Relaxed structures: Lu8Te

In Lu8Te, a fraction x of the Lu atoms was replaced by Sc. Every composition used one cell of 9 atoms with 8 of these sites, and the atoms and the lattice relaxed.

Lu5Sc3Te (P-62m), relaxed in PBE:
{"group": "P-62m", "cell": {"a": 8.851, "c": 3.606}, "sites": [["Lu", "2c", "1/3", "2/3", 0], ["Lu", "3f", 0, 0.2809, 0], ["Sc", "3g", 0, 0.6144, 0.5], ["Te", "1b", 0, 0, 0.5]]}

Lu3Sc5Te (P-62m), relaxed in PBE:
{"group": "P-62m", "cell": {"a": 8.649, "c": 3.605}, "sites": [["Lu", "3g", 0, 0.6141, 0.5], ["Sc", "2c", "1/3", "2/3", 0], ["Sc", "3f", 0, 0.2788, 0], ["Te", "1b", 0, 0, 0.5]]}

LuSc7Te (P-6), relaxed in PBE:
{"group": "P-6", "cell": {"a": 8.544, "c": 3.538}, "sites": [["Lu", "1e", "2/3", "1/3", 0], ["Sc", "1c", "1/3", "2/3", 0], ["Sc", "3j", 0.0027, 0.2812, 0], ["Sc", "3k", 0.005, 0.6189, 0.5], ["Te", "1b", 0, 0, 0.5]]}

Sc8Te (P-62m), relaxed in PBE:
{"group": "P-62m", "cell": {"a": 8.484, "c": 3.524}, "sites": [["Sc", "2c", "1/3", "2/3", 0], ["Sc", "3f", 0, 0.2818, 0], ["Sc", "3g", 0, 0.6155, 0.5], ["Te", "1b", 0, 0, 0.5]]}
